Cu6CdAs (Pmm2)

Cu6CdAs was derived from Cu6InBi (Pmm2; itself made from Ag3Sn by substitution) by replacing Bi by As, then replacing In by Cd.

The geometry is from PBE (GPAW, 550 eV cutoff) under symmetry constraints. Values from the machine-learned potential MACE-MPA-0 and vdW-DF-cx (VASP) follow a separate relaxation.

Computing times, on virtual CPUs of a shared server
Method | k-points | One run
PBE (GPAW) | 9×7×8 | 2.4 min on 4 CPUs
vdW-DF-cx (VASP) | 9×7×8 | not given
r2SCAN (GPAW) | 9×7×8 | 3.4 min on 8 CPUs
MACE-MPA-0 | n/a | under 1 s on 1 CPU
One run is the wall time to compute the 8-atom cell from scratch, at fixed geometry with those k-points, plus any analysis of its bands, orbitals and charges, which differs between methods.

The density of states is a broadened average over interpolated bands, and can be 20% or more from the value at the Fermi level itself.

The crystal is orthorhombic (Pmm2). Its primitive cell in extended XYZ format, in Å:
8
Lattice="4.309 0 0 0 5.4358 0 0 0 4.7074" pbc="T T T"
Cu 2.154 0 3.187
Cu 0 2.718 1.413
Cu 0 1.307 3.959
Cu 2.154 1.312 0.769
Cu 0 4.129 3.959
Cu 2.154 4.124 0.769
Cd 2.154 2.718 3.135
As 0 0 1.639

Property | PBE | MACE-MPA-0 | vdW-DF-cx
Formation energy (eV/atom) | 0.044 | 0.059 | n/a
Volume per atom (Å³) | 13.78 | 13.66 | 13.16
Bulk modulus (GPa) | n/a | 117 | n/a
Density of states at E_F (states/eV per atom) | 0.29 | n/a | 0.28

It has no band gap in PBE.

At 0 K, MACE-MPA-0 finds no imaginary vibration in a supercell of 64 atoms. In PBE it is unstable against its elements.